Relaxed structures: Hf2ZrSe6

Hydrostatic pressure was applied to Hf2ZrSe6. The atoms and the lattice relaxed at each pressure.

Hf2ZrSe6 (P-31m), relaxed in PBE+D3(BJ) (VASP):
{"group": "P-31m", "cell": {"a": 6.445, "c": 6.067}, "sites": [["Hf", "2c", "1/3", "2/3", 0], ["Se", "6k", 0, 0.3359, 0.262], ["Zr", "1a", 0, 0, 0]]}

Hf2ZrSe6 (P-31m), relaxed in r2SCAN+rVV10 (VASP):
{"group": "P-31m", "cell": {"a": 6.517, "c": 6.204}, "sites": [["Hf", "2c", "1/3", "2/3", 0], ["Se", "6k", 0, 0.3365, 0.2515], ["Zr", "1a", 0, 0, 0]]}

Hf2ZrSe6 (P-31m), relaxed in LDA (SIESTA):
{"group": "P-31m", "cell": {"a": 6.373, "c": 5.944}, "sites": [["Hf", "2c", "1/3", "2/3", 0], ["Se", "6k", 0, 0.3365, 0.2649], ["Zr", "1a", 0, 0, 0]]}

Hf2ZrSe6 (P-31m), at 1.5 GPa, relaxed in PBE+D3(BJ) (VASP):
{"group": "P-31m", "cell": {"a": 6.392, "c": 5.935}, "sites": [["Hf", "2c", "1/3", "2/3", 0], ["Se", "6k", 0, 0.3358, 0.2688], ["Zr", "1a", 0, 0, 0]]}

Hf2ZrSe6 (P-31m), at 1.5 GPa, relaxed in r2SCAN+rVV10 (VASP):
{"group": "P-31m", "cell": {"a": 6.469, "c": 6.037}, "sites": [["Hf", "2c", "1/3", "2/3", 0], ["Se", "6k", 0, 0.3364, 0.2592], ["Zr", "1a", 0, 0, 0]]}

Hf2ZrSe6 (P-31m), at 3 GPa, relaxed in PBE+D3(BJ) (VASP):
{"group": "P-31m", "cell": {"a": 6.343, "c": 5.844}, "sites": [["Hf", "2c", "1/3", "2/3", 0], ["Se", "6k", 0, 0.3358, 0.2738], ["Zr", "1a", 0, 0, 0]]}

Hf2ZrSe6 (P-31m), at 3 GPa, relaxed in r2SCAN+rVV10 (VASP):
{"group": "P-31m", "cell": {"a": 6.426, "c": 5.931}, "sites": [["Hf", "2c", "1/3", "2/3", 0], ["Se", "6k", 0, 0.3364, 0.2644], ["Zr", "1a", 0, 0, 0]]}

Hf2ZrSe6 (P-31m), at 6 GPa, relaxed in PBE+D3(BJ) (VASP):
{"group": "P-31m", "cell": {"a": 6.243, "c": 5.734}, "sites": [["Hf", "2c", "1/3", "2/3", 0], ["Se", "6k", 0, 0.3357, 0.2814], ["Zr", "1a", 0, 0, 0]]}

Hf2ZrSe6 (P-31m), at 6 GPa, relaxed in r2SCAN+rVV10 (VASP):
{"group": "P-31m", "cell": {"a": 6.349, "c": 5.792}, "sites": [["Hf", "2c", "1/3", "2/3", 0], ["Se", "6k", 0, 0.3363, 0.2718], ["Zr", "1a", 0, 0, 0]]}

Hf2ZrSe6 (P-31m), at 6 GPa, relaxed in LDA (SIESTA):
{"group": "P-31m", "cell": {"a": 6.189, "c": 5.678}, "sites": [["Hf", "2c", "1/3", "2/3", 0], ["Se", "6k", 0, 0.3363, 0.2817], ["Zr", "1a", 0, 0, 0]]}
